Crystal record: Co3Cu3C2 (R32)

Co3Cu3C2 was derived from Ni3C (R-3c) by making a 1 + 1 superlattice of Ni and Cu (0001) planes, then replacing Ni by Co.

How was it computed?
PBEsol: plane-wave DFT (VASP), gave the structure
PET-OMat-S: machine-learned potential, relaxed for itself
r2SCAN: meta-GGA DFT (VASP), at the PBEsol geometry
MGGAC: meta-GGA DFT (VASP), at the PBEsol geometry

Computing times, on virtual CPUs of a shared Intel Xeon server
Method | k-points | One run
PBEsol (VASP) | 11×11×11 | 3.9 min on 4 CPUs
r2SCAN (VASP) | 11×11×11 | 9.5 min on 8 CPUs
MGGAC (VASP) | 11×11×11 | 9.2 min on 8 CPUs
PET-OMat-S | n/a | under 1 s on 1 CPU
One run is the wall time to compute the 8-atom cell from scratch, at fixed geometry with those k-points, plus any analysis of its bands, orbitals and charges, which differs between methods.

The formation energy's elemental references include diamond-cubic C. MGGAC is a meta-GGA whose exchange comes from a model hole and depends on the kinetic energy density alone. The density of states is a broadened average over interpolated bands, and can be 20% or more from the value at the Fermi level itself. The spins were started parallel, and another order may lie lower.

Where are the atoms?
data_Co3Cu3C2
_symmetry_space_group_name_H-M 'R32'
_symmetry_Int_Tables_number 155
_cell_length_a 4.568
_cell_length_b 4.568
_cell_length_c 13.091
_cell_angle_alpha 90
_cell_angle_beta 90
_cell_angle_gamma 120
loop_
_atom_site_label
_atom_site_fract_x
_atom_site_fract_y
_atom_site_fract_z
C1 0 0 0.2622
Cu1 0 0.3284 0.5
Co1 0 0.6775 0

What does the calculation predict?
Property | Method and value
Formation energy (eV/atom) | PBEsol gives 0.256, PET-OMat-S gives 0.276
Spin moment per atom (μB) | PBEsol gives 0.13, r2SCAN gives 0.24, MGGAC gives 0.30
Volume per atom (Å³) | PBEsol gives 9.86, PET-OMat-S gives 10.22
Bulk modulus (GPa) | PET-OMat-S gives 176
Density of states at E_F (states/eV per atom) | PBEsol gives 0.75, r2SCAN gives 0.57, MGGAC gives 0.49

It has no band gap in PBEsol, and the states at the Fermi level are mainly Co d.

What is known of its stability?
At 0 K, PET-OMat-S finds no imaginary vibration in a supercell of 64 atoms. In PBEsol it is unstable against its elements.